Relaxed structures: InGa4AlAs6

The amount of S in InGa4AlAs6 was varied, by putting it in place of one As atom (site 5 of 6) in cells of 48 and 12 atoms. In each cell the atoms and the lattice relaxed.

S substituting for As (site 5 of 6) in InGa4AlAs6 (P3m1), 4.17% S, relaxed in PBEsol (GPAW):
{"group": "P3m1", "cell": {"a": 8.139, "c": 19.992}, "sites": [["Al", "1a", 0, 0, 0.674], ["Al", "3d", 0.5002, 0.0004, 0.6733], ["As", "1a", 0, 0, 0.5508], ["As", "1a", 0, 0, 0.876], ["As", "1b", "1/3", "2/3", 0.0391], ["As", "1b", "1/3", "2/3", 0.3692], ["As", "1b", "1/3", "2/3", 0.7126], ["As", "3d", 0.0035, 0.5017, 0.205], ["As", "3d", 0.332, 0.166, 0.0405], ["As", "3d", 0.3336, 0.1668, 0.7126], ["As", "3d", 0.3337, 0.1669, 0.3665], ["As", "3d", 0.5002, 0.0005, 0.8766], ["As", "3d", 0.5008, 0.0017, 0.5503], ["Ga", "1a", 0, 0, 0.3274], ["Ga", "1a", 0, 0, 0.9993], ["Ga", "1b", "1/3", "2/3", 0.162], ["Ga", "1b", "1/3", "2/3", 0.8369], ["Ga", "3d", 0.0018, 0.5009, 0.3286], ["Ga", "3d", 0.3337, 0.1669, 0.8366], ["Ga", "3d", 0.3394, 0.1697, 0.1634], ["Ga", "3d", 0.5001, 0.0002, 0.0003], ["In", "1b", "1/3", "2/3", 0.5007], ["In", "3d", 0.3321, 0.166, 0.4986], ["S", "1a", 0, 0, 0.2029]]}

S substituting for As (site 5 of 6) in InGa4AlAs6 (P3m1), 16.7% S, relaxed in PBEsol (GPAW):
12
Lattice="0 2.0516 -3.5535 0 2.0516 3.5535 19.5422 0 0" pbc="T T T"
Ga 0.113 2.052 -1.185
S 3.97 2.052 -1.185
Ga 6.339 2.052 -1.185
As 10.665 2.052 -1.185
Al 13.133 2.052 -1.185
As 17.174 2.052 -1.185
As 0.897 2.052 1.185
Ga 3.38 2.052 1.185
As 7.016 2.052 1.185
In 9.665 2.052 1.185
As 13.897 2.052 1.185
Ga 16.386 2.052 1.185
